Relaxed structures: In2Al3As5

Films of In2Al3As5 with (100) faces were cut to different thicknesses. Each has the bulk's composition, and bare surfaces. Indices refer to the conventional cell of the ordered crystal (I-4m2). On the cubic axes of the simpler crystal in which Al and In aren't told apart, (100) is of the type {110}. The in-plane lattice was held at the bulk's, and all atoms relaxed.

In2Al3As5 (I-4m2), relaxed in PBEsol (Quantum ESPRESSO):
{"group": "I-4m2", "cell": {"a": 4.129, "c": 29.153}, "sites": [["Al", "2b", 0, 0, 0.5], ["Al", "4e", 0, 0, 0.2973], ["As", "2d", 0, 0.5, 0.75], ["As", "4f", 0, 0.5, 0.1562], ["As", "4f", 0, 0.5, 0.5465], ["In", "4e", 0, 0, 0.1014]]}

The (100) surface of In2Al3As5 (I-4m2), 4.1 Å film, relaxed in PBEsol (Quantum ESPRESSO):
20
Lattice="4.1295 0 0 0 29.1533 0 0 0 15.0658" pbc="T T F"
As 0 22.135 6.023
As 0 10.006 6.191
As 0 16.28 6.159
As 0 4.95 6.362
As 0 27.976 6.526
Al 2.065 22.936 7.121
In 2.065 11.216 7.176
In 2.065 17.404 7.23
Al 2.065 5.796 7.427
Al 2.065 28.933 7.461
Al 0 14.356 7.604
Al 0 20.372 7.638
In 0 2.827 7.835
Al 0 8.36 7.945
In 0 25.792 7.89
As 2.065 13.399 8.54
As 2.065 19.527 8.703
As 2.065 1.703 8.907
As 2.065 24.583 8.875
As 2.065 7.558 9.043

The (100) surface of In2Al3As5 (I-4m2), 6.2 Å film, relaxed in PBEsol (Quantum ESPRESSO):
30
Lattice="4.1295 0 0 0 29.1533 0 0 0 17.1316" pbc="T T F"
As 0 4.505 6.197
As 0 27.81 6.196
As 0 9.933 6.289
As 0 15.877 6.289
As 0 21.882 6.327
Al 2.065 5.652 6.897
In 2.065 11.369 6.88
In 2.065 17.314 6.875
Al 2.065 23.059 6.949
Al 2.065 28.96 6.891
As 2.065 1.597 8.566
In 0 3.254 8.566
As 2.065 7.457 8.566
Al 0 8.895 8.566
As 2.065 13.405 8.566
Al 0 14.835 8.566
As 2.065 19.346 8.566
Al 0 20.769 8.566
As 2.065 24.903 8.566
In 0 26.559 8.566
Al 2.065 5.652 10.235
Al 2.065 23.059 10.183
Al 2.065 28.96 10.24
In 2.065 11.369 10.252
In 2.065 17.314 10.257
As 0 9.933 10.842
As 0 15.877 10.842
As 0 21.882 10.804
As 0 4.505 10.935
As 0 27.81 10.935

The (100) surface of In2Al3As5 (I-4m2), 8.3 Å film, relaxed in PBEsol (Quantum ESPRESSO):
40
Lattice="4.1295 0 0 0 29.1533 0 0 0 19.1974" pbc="T T F"
As 0 15.85 5.978
As 0 22.057 6.166
As 0 9.735 6.296
As 0 27.964 6.347
As 0 4.449 6.437
In 2.065 17.206 6.738
In 2.065 11.141 6.966
Al 2.065 23.104 6.995
Al 2.065 5.545 7.229
Al 2.065 28.995 7.22
Al 0 14.693 8.145
Al 0 20.671 8.197
As 2.065 19.286 8.293
As 2.065 13.317 8.382
Al 0 8.747 8.546
In 0 26.476 8.533
In 0 3.133 8.729
As 2.065 24.855 8.676
As 2.065 7.367 8.844
As 2.065 1.52 8.981
As 0 16.097 10.217
As 0 21.944 10.353
As 0 10.279 10.522
In 2.065 17.71 10.468
In 2.065 11.899 10.665
Al 2.065 23.324 10.652
As 0 27.894 10.815
As 0 4.709 10.904
Al 2.065 6.094 11
Al 2.065 0.116 11.052
Al 0 14.418 11.977
Al 0 20.121 11.969
Al 0 8.527 12.203
In 0 25.718 12.232
In 0 2.629 12.459
As 2.065 19.026 12.761
As 2.065 13.388 12.85
As 2.065 24.312 12.902
As 2.065 7.48 13.032
As 2.065 1.273 13.22
